Relaxed structures: Ga4SbAs3

A uniaxial stress strained Ga4SbAs3 along [110]. Positive strain is tensile. The atoms and the rest of the lattice relaxed, so that the only stress is the imposed one.

Ga4SbAs3 (P-43m), -3% uniaxial strain along [110], relaxed in PBEsol (VASP):
{"group": "Cmm2", "cell": {"a": 7.927, "b": 8.184, "c": 5.852}, "sites": [["As", "2b", 0, 0.5, 0.7491], ["As", "4c", 0.25, 0.25, 0.2478], ["Ga", "4d", 0.2422, 0.5, 0.0109], ["Ga", "4e", 0, 0.2593, 0.4938], ["Sb", "2a", 0, 0, 0.7457]]}

Ga4SbAs3 (P-43m), -1.5% uniaxial strain along [110], relaxed in PBEsol (VASP):
{"group": "Cmm2", "cell": {"a": 8.049, "b": 8.179, "c": 5.817}, "sites": [["As", "2b", 0, 0.5, 0.7493], ["As", "4c", 0.25, 0.25, 0.2488], ["Ga", "4d", 0.2417, 0.5, 0.0098], ["Ga", "4e", 0, 0.2588, 0.4928], ["Sb", "2a", 0, 0, 0.748]]}

Ga4SbAs3 (P-43m), +1.5% uniaxial strain along [110], relaxed in PBEsol (VASP):
{"group": "Cmm2", "cell": {"a": 8.17, "b": 8.294, "c": 5.738}, "sites": [["As", "2a", 0, 0, 0.2497], ["As", "4c", 0.25, 0.25, 0.749], ["Ga", "4d", 0.242, 0, 0.5095], ["Ga", "4e", 0, 0.2413, 0.9927], ["Sb", "2b", 0, 0.5, 0.248]]}

Ga4SbAs3 (P-43m), +3% uniaxial strain along [110], relaxed in PBEsol (VASP):
{"group": "Cmm2", "cell": {"a": 8.168, "b": 8.417, "c": 5.699}, "sites": [["As", "2a", 0, 0, 0.2495], ["As", "4c", 0.25, 0.25, 0.7481], ["Ga", "4d", 0.2423, 0, 0.5104], ["Ga", "4e", 0, 0.241, 0.9937], ["Sb", "2b", 0, 0.5, 0.246]]}

Ga4SbAs3 (P-43m), +3% uniaxial strain along [110], other dimensions held, relaxed in PBEsol (VASP):
{"group": "Cmm2", "cell": {"a": 8.172, "b": 8.417, "c": 5.778}, "sites": [["As", "2a", 0, 0, 0.2492], ["As", "4c", 0.25, 0.25, 0.7482], ["Ga", "4d", 0.2423, 0, 0.5103], ["Ga", "4e", 0, 0.2413, 0.9937], ["Sb", "2b", 0, 0.5, 0.2464]]}
